Relaxed structures: NaBiTi2O6

The crystal structure of NaBiTi2O6 was changed from P4/mmm to Cmm2, R3 or C2/m. The composition was held, and the atoms and the lattice relaxed within each structure's symmetry.

NaBiTi2O6 (P4/mmm), unstable to distortion according to a learned potential, relaxed in PBE (Quantum ESPRESSO):
{"group": "P4/mmm", "cell": {"a": 3.893, "c": 7.827}, "sites": [["Bi", "1b", 0, 0, 0.5], ["Na", "1a", 0, 0, 0], ["O", "1c", 0.5, 0.5, 0], ["O", "1d", 0.5, 0.5, 0.5], ["O", "4i", 0, 0.5, 0.2663], ["Ti", "2h", 0.5, 0.5, 0.2421]]}

NaBiTi2O6 (P4mm), relaxed in r2SCAN (VASP) (doubtful):
{"group": "P4mm", "cell": {"a": 5.389, "c": 4.309}, "sites": [["Bi", "1b", 0.5, 0.5, 0.6136], ["Na", "1a", 0, 0, 0.5912], ["O", "2c", 0, 0.5, 0.4334], ["O", "4d", 0.2574, 0.2574, 0.9232], ["Ti", "2c", 0, 0.5, 0.0278]]}
